Hexagonal Mg3PtAl3Ge2 from first principles

The starting structure is a calculated one from the Alexandria database (agm002285413).

How was it computed?
r2SCAN: meta-GGA DFT (our DFT code), gave the structure
PBEsol: plane-wave DFT (our DFT code), relaxed for itself
PET-OMAD-S: machine-learned potential, relaxed for itself

Computing times, on virtual CPUs of a shared Intel Xeon server
Method | k-points | One run
r2SCAN (our DFT code) | 5×5×7 | 46 s on 1 CPU
r2SCAN (VASP) | 5×5×7 | not given
PBEsol (our DFT code) | 5×5×7 | 34 s on 1 CPU
v2-sregTM (VASP) | 5×5×7 | not given
r2SCAN+SOC (our DFT code) | 5×5×7 | 2.2 min on 1 CPU
HSE06 (our DFT code) | 5×5×7 | 1.7 min on 4 CPUs
PET-OMAD-S | n/a | under 1 s on 1 CPU
One run is the wall time to compute the 9-atom cell from scratch, at fixed geometry with those k-points, plus any analysis of its bands, orbitals and charges, which differs between methods.

The density of states is a broadened average over interpolated bands, and can be 20% or more from the value at the Fermi level itself.

Where are the atoms?
The crystal is hexagonal, P-62m (No. 189), with a = 6.735 Å, c = 4.013 Å. Its sites are Mg 3f (0, 0.5980, 0); Al 3g (0, 0.2424, 1/2); Ge 2d (1/3, 2/3, 1/2); Pt 1a (0, 0, 0).

What does the calculation predict?
Formation energy (eV/atom): r2SCAN gives −0.501, PBEsol gives −0.473, PET-OMAD-S gives −0.465
Volume per atom (Å³): r2SCAN gives 17.51, PBEsol gives 17.47, PET-OMAD-S gives 17.43
Bulk modulus (GPa): PBEsol gives 85, PET-OMAD-S gives 82
Density of states at E_F (states/eV per atom): r2SCAN gives 0.20, PBEsol gives 0.20
Shear modulus (GPa): PBEsol gives 45, PET-OMAD-S gives 43
Debye temperature from elasticity (K): PBEsol gives 374, PET-OMAD-S gives 366
Highest phonon at Γ (cm⁻¹): PBEsol gives 341, PET-OMAD-S gives 345

It has no band gap in r2SCAN. It has none in HSE06 either.

What is known of its stability?
At 0 K, PBEsol finds no imaginary vibration at the zone centre.